Relaxed structures: Pb2SnS2Se

One point defect at a time was put into strained Pb2SnS2Se: Sn vacancy; Pb vacancy (next to 6 S). The perfect cell has 24 atoms. Its lattice was held, and the atoms relaxed.

Pb2SnS2Se (P3m1), under +1% of biaxial strain in the (0001) plane, relaxed in PBE (VASP):
{"group": "P3m1", "cell": {"a": 4.303, "c": 10.339}, "sites": [["Pb", "1a", 0, 0, 0.009], ["Pb", "1c", "2/3", "1/3", 0.6784], ["S", "1b", "1/3", "2/3", 0.8315], ["S", "1c", "2/3", "1/3", 0.1627], ["Se", "1a", 0, 0, 0.4882], ["Sn", "1b", "1/3", "2/3", 0.3303]]}

A neutral Sn vacancy in Pb2SnS2Se (P3m1), under +1% of biaxial strain in the (0001) plane, 24-atom cell, relaxed in PBE (VASP):
{"group": "P3m1", "cell": {"a": 8.606, "c": 10.339}, "sites": [["Pb", "1a", 0, 0, 0.0035], ["Pb", "1c", "2/3", "1/3", 0.6614], ["Pb", "3d", 0.1734, 0.3467, 0.6606], ["Pb", "3d", 0.5044, 0.0088, 0.9985], ["S", "1b", "1/3", "2/3", 0.8379], ["S", "1c", "2/3", "1/3", 0.1722], ["S", "3d", 0.1523, 0.3046, 0.1797], ["S", "3d", 0.3468, 0.1734, 0.8469], ["Se", "1a", 0, 0, 0.494], ["Se", "3d", 0.0008, 0.5004, 0.4984], ["Sn", "3d", 0.319, 0.1595, 0.3176]]}

A neutral Pb vacancy (next to 6 S) in Pb2SnS2Se (P3m1), under +1% of biaxial strain in the (0001) plane, 24-atom cell, relaxed in PBE (VASP):
{"group": "P3m1", "cell": {"a": 8.606, "c": 10.339}, "sites": [["Pb", "1c", "2/3", "1/3", 0.6834], ["Pb", "3d", 0.1643, 0.3286, 0.6821], ["Pb", "3d", 0.5003, 0.0006, 0.0064], ["S", "1b", "1/3", "2/3", 0.8323], ["S", "1c", "2/3", "1/3", 0.1644], ["S", "3d", 0.188, 0.376, 0.1828], ["S", "3d", 0.3476, 0.1738, 0.8269], ["Se", "1a", 0, 0, 0.4881], ["Se", "3d", 0.022, 0.511, 0.4772], ["Sn", "1b", "1/3", "2/3", 0.3212], ["Sn", "3d", 0.3325, 0.1662, 0.3268]]}
